LaYFe2O6 (P-3m1)

LaYFe2O6 was built from LaYMn2O6 (P-3m1; itself made from YMnO3 by substitution) by replacing Mn by Fe.

Method
PBEsol: plane-wave DFT, gave the structure
SevenNet-l3i5: machine-learned potential, relaxed for itself
r2SCAN: meta-GGA DFT, at the PBEsol geometry

Computing times, on virtual CPUs of a shared Intel Xeon (Granite Rapids) server
Method | k-points | One run
PBEsol | 10×10×3 | 1.8 min on 1 CPU
r2SCAN | 10×10×3 | 2.6 min on 2 CPUs
SevenNet-l3i5 | n/a | under 1 s on 1 CPU
One run is the wall time to compute the 10-atom cell from scratch, at fixed geometry with those k-points, plus any analysis of its bands, orbitals and charges, which differs between methods.

A machine-learned potential finds that this structure, once disturbed, distorts and gains at least 8 meV per atom. The density of states is a broadened average over interpolated bands, and can be 20% or more from the value at the Fermi level itself. PBEsol often misses the gap of magnetic compounds like this one. Bulk LaYFe2O6 was computed with parallel spins. At its relaxed geometry under PBEsol, the lower of two antiparallel starts ends about 205 meV per magnetic atom lower, so the moment, gap and stability given are not the ground state's.

Structure
The crystal is trigonal, P-3m1 (No. 164), with a = 3.715 Å, c = 10.883 Å. Its sites are O 2d (1/3, 2/3, 0.4077), 2d (1/3, 2/3, 0.0748), 2c (0, 0, 0.2362); Fe 2d (1/3, 2/3, 0.2401); Y 1a (0, 0, 0); La 1b (0, 0, 1/2).

Properties
Property | Method and value
Formation energy (eV/atom) | PBEsol gives −2.350
Spin moment per atom (μB) | PBEsol gives 0.81, r2SCAN gives 0.99
Volume per atom (Å³) | PBEsol gives 13.01, SevenNet-l3i5 gives 13.78
Bulk modulus (GPa) | SevenNet-l3i5 gives 147
Density of states at E_F (states/eV per atom) | PBEsol gives 0.49

It has no band gap in PBEsol, and the states at the Fermi level are mainly Fe d and O p.

Experiment
A sample of this composition has been made, with a cell that fits Pnma (Cristóbal et al., 2011).

Stability
At 0 K, SevenNet-l3i5 finds it unstable, with imaginary vibration in a supercell of 40 atoms (down to 85i cm⁻¹).